Monoclinic HfTiW4Mo2N8 from first principles

HfTiW4Mo2N8 was built from ZrW2MoN4 (P2/m; itself made from MoN by substitution) by replacing Zr by Ti, then replacing 50% of the Ti by Hf in an ordered pattern.

Structure relaxed by PBEsol in the program VASP. Relaxed separately: the machine-learned potential SevenNet-0.

Computing times, on virtual CPUs of a shared server
Method | k-points | One run
PBEsol (VASP) | 7×7×7 | 3.3 min on 8 CPUs
r2SCAN (VASP) | 7×7×7 | 3 min on 16 CPUs
SevenNet-0 | n/a | under 1 s on 1 CPU
One run is the wall time to compute the 16-atom cell from scratch, at fixed geometry with those k-points, plus any analysis of its bands, orbitals and charges, which differs between methods.

The density of states is a broadened average over interpolated bands, and can be 20% or more from the value at the Fermi level itself. The k-mesh alone can make changes of about 3% in the density of states, so its trend here is hardly resolved.

{"space_group": "C2/m (No. 12)", "abc_angstrom": [9.867, 5.712, 7.536], "angles": [90, 130.87, 90], "sites": [["N", "4i", 0.458, 0, 0.2559], ["N", "4i", 0.0448, 0, 0.755], ["N", "8j", 0.2105, 0.2455, 0.2504], ["Hf", "2b", 0, 0.5, 0], ["Ti", "2a", 0, 0, 0], ["Mo", "4i", 0.2462, 0, 0.4965], ["W", "4e", 0.25, 0.25, 0], ["W", "4h", 0, 0.2448, 0.5]]}

Property | PBEsol | SevenNet-0
Formation energy (eV/atom) | −0.809 | −0.643
Volume per atom (Å³) | 10.04 | 10.31
Density of states within 0.4 eV of E_F (states/eV per atom) | 0.39 | n/a

It has no band gap in PBEsol, and the states at the Fermi level are mainly W d and Mo d.

At 0 K, SevenNet-0 finds it unstable, with imaginary vibration at the zone centre (down to 154i cm⁻¹).